Orthorhombic Fe3WCo2Ni2 from first principles

This crystal was modelled from W2CoNi (P2/m; itself made from CoFe by substitution) by replacing 75% of the W by Fe in an ordered pattern.

PBEsol: plane-wave DFT (VASP), gave the structure
MACE-MPA-0: machine-learned potential, relaxed for itself
LDA: all-electron DFT (FLEUR), at the PBEsol geometry

Computing times, on virtual CPUs of a shared server
Method | k-points | One run
PBEsol (VASP) | 9×9×7 | not given
LDA (FLEUR) | 9×9×7 | 31 min on 8 CPUs
MACE-MPA-0 | n/a | under 1 s on 1 CPU
One run is the wall time to compute the 8-atom cell from scratch, at fixed geometry with those k-points, plus any analysis of its bands, orbitals and charges, which differs between methods.

The density of states is a broadened average over interpolated bands, and can be 20% or more from the value at the Fermi level itself. The spins were started parallel, and another order may lie lower.

data_Fe3WCo2Ni2
_symmetry_space_group_name_H-M 'Cmm2'
_symmetry_Int_Tables_number 35
_cell_length_a 5.003
_cell_length_b 7.065
_cell_length_c 5.008
_cell_angle_alpha 90
_cell_angle_beta 90
_cell_angle_gamma 90
loop_
_atom_site_label
_atom_site_fract_x
_atom_site_fract_y
_atom_site_fract_z
Co1 0.25 0.25 0.5048
Ni1 0.25 0.25 0.9931
Fe1 0 0.5 0.75
Fe2 0 0 0.7436
Fe3 0 0 0.2538
W1 0 0.5 0.2569

Property | PBEsol | MACE-MPA-0 | LDA
Formation energy (eV/atom) | 0.004 | 0.025 | n/a
Spin moment per atom (μB) | 0.97 | n/a | 0.86
Volume per atom (Å³) | 11.06 | 11.70 | n/a
Bulk modulus (GPa) | n/a | 188 | n/a
Density of states within 0.4 eV of E_F (states/eV per atom) | 1.03 | n/a | 1.17

It has no band gap in PBEsol, and the states at the Fermi level are mainly Fe d and Co d. The force field EAM has no result, as it relaxes the crystal to another structure.

At 0 K, MACE-MPA-0 finds no imaginary vibration in a supercell of 64 atoms. Its PBEsol energy of mixing from W2CoNi and Fe2CoNi in the Pmmm structure is −13 meV/atom.